ZrCu3S4 (I-42m)

ZrCu3S4 was derived from TiCu3S4 (I-42m) by replacing Ti by Zr.

r2SCAN: meta-GGA DFT, gave the structure
HSE06: hybrid DFT, relaxed for itself
PBEsol: plane-wave DFT, relaxed for itself
PET-MAD-S 1.6: machine-learned potential, relaxed for itself

Computing times, on virtual CPUs of a shared AMD EPYC server
Method | k-points | One run
r2SCAN | 10×10×10 | 2.5 min on 1 CPU
PBEsol | 10×10×10 | 86 s on 1 CPU
r2SCAN+SOC | 10×10×10 | 3.7 min on 2 CPUs
HSE06 | 8×8×8 | 53 s on 12 CPUs
PET-MAD-S 1.6 | n/a | under 1 s on 1 CPU
One run is the wall time to compute the 8-atom cell from scratch, at fixed geometry with those k-points, plus any analysis of its bands, orbitals and charges, which differs between methods.

The formation energy's elemental references include the S8 molecule. HSE06 tends to make a metal's bands too wide and its moments too large, so a GGA is often nearer to measurement. The density of states is a broadened average over interpolated bands, and can be 20% or more from the value at the Fermi level itself.

The crystal is tetragonal (I-42m). Its primitive cell in extended XYZ format, in Å:
8
Lattice="-2.6854 2.6854 5.3804 2.6854 -2.6854 5.3804 2.6854 2.6854 -5.3804" pbc="T T T"
S 1.407 -1.407 3.975
S 1.279 1.279 1.406
S -1.407 1.407 3.975
S 1.407 1.407 6.786
Zr 0 0 5.38
Cu 0 0 0
Cu 2.685 0 2.69
Cu 0 2.685 2.69

At 0 K, PBEsol finds an imaginary vibration in a supercell of 64 atoms, which may only come from too few k-points.

Property | Method and value
Formation energy (eV/atom) | r2SCAN gives −0.800, HSE06 gives −0.725, PBEsol gives −0.662, PET-MAD-S 1.6 gives −0.823
Volume per atom (Å³) | r2SCAN gives 19.40, HSE06 gives 19.72, PBEsol gives 18.81, PET-MAD-S 1.6 gives 19.08
Bulk modulus (GPa) | PET-MAD-S 1.6 gives 82
Density of states at E_F (states/eV per atom) | r2SCAN gives 1.11, HSE06 gives 0.61, PBEsol gives 1.07
Highest phonon at Γ (cm⁻¹) | PBEsol gives 357, PET-MAD-S 1.6 gives 358

It has no band gap in r2SCAN, and the states at the Fermi level are mainly Cu d and S p. It has none in HSE06 either.